Relaxed structures: HfZr2TaN4

One point defect at a time was put into HfZr2TaN4: Zr-on-Hf antisite; Hf-on-Ta antisite. The perfect cell has 32 atoms. Its lattice was held, and the atoms relaxed.

HfZr2TaN4 (P-6m2), relaxed in r2SCAN:
{"group": "P-6m2", "cell": {"a": 3.111, "c": 11.001}, "sites": [["Hf", "1a", 0, 0, 0], ["N", "2i", "2/3", "1/3", 0.1227], ["N", "2i", "2/3", "1/3", 0.3813], ["Ta", "1b", 0, 0, 0.5], ["Zr", "2h", "1/3", "2/3", 0.2484]]}

A neutral Zr-on-Hf antisite in HfZr2TaN4 (P-6m2), 32-atom cell, relaxed in r2SCAN:
{"group": "P-6m2", "cell": {"a": 6.222, "c": 11.001}, "sites": [["Hf", "3j", 0.5001, 0.0002, 0], ["N", "2h", "1/3", "2/3", 0.1229], ["N", "2h", "1/3", "2/3", 0.3814], ["N", "6n", 0.333, 0.1665, 0.3815], ["N", "6n", 0.3366, 0.1683, 0.1237], ["Ta", "1b", 0, 0, 0.5], ["Ta", "3k", 0.0003, 0.5002, 0.5], ["Zr", "1a", 0, 0, 0], ["Zr", "2i", "2/3", "1/3", 0.2492], ["Zr", "6n", 0.1665, 0.333, 0.2485]]}

A neutral Zr-on-Hf antisite in HfZr2TaN4 (P-6m2), 32-atom cell, relaxed in PBEsol:
{"group": "P-6m2", "cell": {"a": 6.188, "c": 10.908}, "sites": [["Hf", "3j", 0.5002, 0.0003, 0], ["N", "2h", "1/3", "2/3", 0.1237], ["N", "2h", "1/3", "2/3", 0.3815], ["N", "6n", 0.333, 0.1665, 0.3816], ["N", "6n", 0.336, 0.168, 0.1244], ["Ta", "1b", 0, 0, 0.5], ["Ta", "3k", 0.0002, 0.5001, 0.5], ["Zr", "1a", 0, 0, 0], ["Zr", "2i", "2/3", "1/3", 0.2495], ["Zr", "6n", 0.1666, 0.3332, 0.2488]]}

A neutral Hf-on-Ta antisite in HfZr2TaN4 (P-6m2), 32-atom cell, relaxed in r2SCAN:
{"group": "P-6m2", "cell": {"a": 6.222, "c": 11.001}, "sites": [["Hf", "1a", 0, 0, 0], ["Hf", "1b", 0, 0, 0.5], ["Hf", "3j", 0.5001, 0.0002, 0], ["N", "2h", "1/3", "2/3", 0.1233], ["N", "2h", "1/3", "2/3", 0.3809], ["N", "6n", 0.3322, 0.1661, 0.123], ["N", "6n", 0.3394, 0.1697, 0.3798], ["Ta", "3k", 0.5009, 0.0018, 0.5], ["Zr", "2i", "2/3", "1/3", 0.2488], ["Zr", "6n", 0.1666, 0.3333, 0.2494]]}

A neutral Hf-on-Ta antisite in HfZr2TaN4 (P-6m2), 32-atom cell, relaxed in PBEsol:
{"group": "P-6m2", "cell": {"a": 6.188, "c": 10.908}, "sites": [["Hf", "1a", 0, 0, 0], ["Hf", "1b", 0, 0, 0.5], ["Hf", "3j", 0.5, 0.0001, 0], ["N", "2h", "1/3", "2/3", 0.124], ["N", "2h", "1/3", "2/3", 0.3812], ["N", "6n", 0.3322, 0.1661, 0.1237], ["N", "6n", 0.3395, 0.1697, 0.3799], ["Ta", "3k", 0.5008, 0.0016, 0.5], ["Zr", "2i", "2/3", "1/3", 0.2488], ["Zr", "6n", 0.1666, 0.3333, 0.2497]]}
